Crystal record: CdHg4SSeTe3 (Cm)

This crystal was derived from Cd5SSeTe3 (Cm; itself made from CdTe by substitution) by replacing 80% of the Cd by Hg in an ordered pattern.

How was it computed?
The geometry is from r2SCAN (our DFT code, 500 eV cutoff) under symmetry constraints. Values from PBEsol (our DFT code) and the machine-learned potential SevenNet-0 follow a separate relaxation.

Computing times, on virtual CPUs of a shared AMD EPYC server
Method | k-points | One run
r2SCAN (our DFT code) | 6×4×6 | 4.2 min on 2 CPUs
PBEsol (our DFT code) | 6×4×6 | 2.6 min on 1 CPU
HSE06 (VASP) | 3×3×3 | not given
SevenNet-0 | n/a | under 1 s on 1 CPU
One run is the wall time to compute the 10-atom cell from scratch, at fixed geometry with those k-points, plus any analysis of its bands, orbitals and charges, which differs between methods.

The formation energy's elemental references include the S8 molecule.

Where are the atoms?
The crystal is monoclinic (Cm). Its primitive cell in JSON:
{"lattice_angstrom": [[0.0, 4.495, 0.0], [-1.7256, 0.0, 6.0945], [9.9583, -2.2475, 6.1046]], "species": ["S", "Se", "Hg", "Hg", "Hg", "Hg", "Cd", "Te", "Te", "Te"], "fractional": [[0.2967, 0.4518, 0.5935], [0.7058, 0.0513, 0.4115], [0.0007, 0.9701, 0.0014], [0.3918, 0.5915, 0.7837], [0.2098, 0.8119, 0.4196], [0.6031, 0.3773, 0.2062], [0.794, 0.2483, 0.5881], [0.1083, 0.6415, 0.2166], [0.498, 0.2454, 0.996], [0.8917, 0.861, 0.7835]]}

What does the calculation predict?
Formation energy (eV/atom): r2SCAN gives −0.299, PBEsol gives −0.225, SevenNet-0 gives −0.250
Volume per atom (Å³): r2SCAN gives 32.02, PBEsol gives 31.15, SevenNet-0 gives 33.40
Bulk modulus (GPa): PBEsol gives 46, SevenNet-0 gives 34
Shear modulus (GPa): PBEsol gives 15, SevenNet-0 gives 9

It has no band gap in r2SCAN.

What is known of its stability?
At 0 K, r2SCAN finds no imaginary vibration at the zone centre. Its r2SCAN energy of mixing from Cd5SSeTe3 and Hg5SSeTe3 in the Cm structure is −11 meV/atom.